Relaxed structures: AlScTa2O8

A uniaxial stress strained AlScTa2O8 along [001]. Positive strain is tensile. Indices refer to the conventional cell of the ordered crystal (P2). The atoms and the rest of the lattice relaxed, so that the only stress is the imposed one.

AlScTa2O8 (P2), +1% uniaxial strain along [001], relaxed in PBEsol (VASP):
{"group": "P2", "cell": {"a": 4.635, "b": 5.578, "c": 5.048, "beta": 90.17}, "sites": [["Al", "1c", 0.5, 0.6603, 0], ["O", "2e", 0.2114, 0.108, 0.6734], ["O", "2e", 0.2371, 0.8798, 0.1719], ["O", "2e", 0.2685, 0.3946, 0.1502], ["O", "2e", 0.275, 0.625, 0.6821], ["Sc", "1d", 0.5, 0.3352, 0.5], ["Ta", "1a", 0, 0.1718, 0], ["Ta", "1b", 0, 0.8176, 0.5]]}

AlScTa2O8 (P2), +2% uniaxial strain along [001], relaxed in PBEsol (VASP):
{"group": "P2", "cell": {"a": 4.614, "b": 5.571, "c": 5.098, "beta": 90.27}, "sites": [["Al", "1c", 0.5, 0.6584, 0], ["O", "2e", 0.2112, 0.1095, 0.6744], ["O", "2e", 0.2369, 0.8787, 0.1725], ["O", "2e", 0.2693, 0.3934, 0.1495], ["O", "2e", 0.2746, 0.6258, 0.6818], ["Sc", "1d", 0.5, 0.3371, 0.5], ["Ta", "1a", 0, 0.1699, 0], ["Ta", "1b", 0, 0.8199, 0.5]]}

AlScTa2O8 (P2), +3% uniaxial strain along [001], relaxed in PBEsol (VASP):
{"group": "P2", "cell": {"a": 4.595, "b": 5.564, "c": 5.148, "beta": 90.36}, "sites": [["Al", "1c", 0.5, 0.6567, 0], ["O", "2e", 0.211, 0.1109, 0.6753], ["O", "2e", 0.2367, 0.8775, 0.173], ["O", "2e", 0.2701, 0.3922, 0.1489], ["O", "2e", 0.2742, 0.6266, 0.6813], ["Sc", "1d", 0.5, 0.3389, 0.5], ["Ta", "1a", 0, 0.168, 0], ["Ta", "1b", 0, 0.8221, 0.5]]}

AlScTa2O8 (P2), +3% uniaxial strain along [001], other dimensions held, relaxed in PBEsol (VASP):
{"group": "P2", "cell": {"a": 4.655, "b": 5.585, "c": 5.148, "beta": 90.06}, "sites": [["Al", "1c", 0.5, 0.6575, 0], ["O", "2e", 0.2088, 0.111, 0.6743], ["O", "2e", 0.2346, 0.8772, 0.1724], ["O", "2e", 0.2704, 0.391, 0.1482], ["O", "2e", 0.2747, 0.6275, 0.6798], ["Sc", "1d", 0.5, 0.3384, 0.5], ["Ta", "1a", 0, 0.1696, 0], ["Ta", "1b", 0, 0.8212, 0.5]]}
